CoNiAl2 (R3m)

This crystal was derived from CoCuAl2 (R3m; itself made from Al by substitution) by replacing Cu by Ni.

How was it computed?
VASP relaxed the cell in PBEsol, with PBE PAW potentials (Al, Co, Ni), a 500 eV cutoff, Gaussian smearing of 0.1 eV. A copy was also relaxed with the machine-learned potential PET-OMat-S.

Computing times, on virtual CPUs of a shared server
Method | k-points | One run
PBEsol (VASP) | 17×17×17 | 3.5 min on 4 CPUs
r2SCAN (VASP) | 17×17×17 | 8.1 min on 6 CPUs
PET-OMat-S | n/a | under 1 s on 1 CPU
One run is the wall time to compute the 4-atom cell from scratch, at fixed geometry with those k-points, plus any analysis of its bands, orbitals and charges, which differs between methods.

The plasma energy is the unscreened one, from the bands' slopes on the Fermi surface, which was sampled on a fine grid of its own, and not on the k-mesh. It is not the plasmon's energy, which is shifted by transitions between bands. Among metals that have been measured, Drude fits to optical data mostly come within 10% of such values for simple and noble metals. They are up to about 40% lower for transition metals and their compounds, and lower still for strongly correlated ones. The mean over directions is a root mean square. Bulk CoNiAl2 was computed with parallel spins. At its relaxed geometry under PBEsol, the lower of two antiparallel starts ends within 15 meV per magnetic atom, so the true order is left open.

Where are the atoms?
The crystal is trigonal (R3m). Its primitive cell in POSCAR format:
CoNiAl2
1.0
-1.3446 2.3289 0
1.3446 2.3289 0
-1.3446 -0.7763 -8.0133
Al Co Ni
2 1 1
Direct
0.5075 0.9851 0.4776
0.7426 0.5149 0.7723
0.2518 0.4964 0.2445
0.9981 0.0037 0.0056

What does the calculation predict?
Property | Method and value
Formation energy (eV/atom) | PBEsol gives −0.083, PET-OMat-S gives −0.103
Spin moment per atom (μB) | PBEsol gives 0.29
Volume per atom (Å³) | PBEsol gives 12.55, PET-OMat-S gives 12.84
Drude plasma energy (mean over directions), in eV | PBEsol gives 4.87

It has no band gap in PBEsol, and the states at the Fermi level are mainly Co d and Ni d. In Quantum ESPRESSO, PBEsol gives a spin moment per atom of 0.38 μB. r2SCAN in the program VASP disagrees on the spin moment per atom, giving 0.47 μB.

What has been measured?
A sample of this composition has been made, with a cell that fits Pm-3m (Muralikrishna et al., 2020).

What is known of its stability?
At 0 K, PET-OMat-S finds no imaginary vibration in a supercell of 64 atoms.